Relaxed structures: LaPd3Se4

One point defect at a time was put into LaPd3Se4: Pd-on-Se antisite; Pd vacancy. The perfect cell has 32 atoms. Its lattice was held, and the atoms relaxed.

A neutral Pd-on-Se antisite in LaPd3Se4 (Pm-3n), 32-atom cell, relaxed in PBE (GPAW):
{"group": "R32", "cell": {"a": 10.072, "c": 24.672}, "sites": [["La", "6c", 0, 0, 0.1245], ["La", "6c", 0, 0, 0.3745], ["Pd", "3a", 0, 0, 0], ["Pd", "9d", 0, 0.7402, 0], ["Pd", "9e", 0, 0.7503, 0.5], ["Pd", "18f", 0.0109, 0.2572, 0.7484], ["Se", "3b", 0, 0, 0.5], ["Se", "6c", 0, 0, 0.2501], ["Se", "9d", 0, 0.4906, 0], ["Se", "9e", 0, 0.5027, 0.5], ["Se", "18f", 0.0048, 0.5042, 0.749]]}

A neutral Pd vacancy in LaPd3Se4 (Pm-3n), 32-atom cell, relaxed in PBE (GPAW):
{"group": "I-42m", "cell": {"a": 10.072, "c": 14.245}, "sites": [["La", "8i", 0.2478, 0.2478, 0.1229], ["Pd", "2b", 0, 0, 0.5], ["Pd", "4e", 0, 0, 0.2553], ["Pd", "16j", 0.1182, 0.3816, 0.3766], ["Se", "8f", 0, 0.2527, 0], ["Se", "8g", 0, 0.2513, 0.5], ["Se", "16j", 0.0003, 0.2511, 0.2503]]}
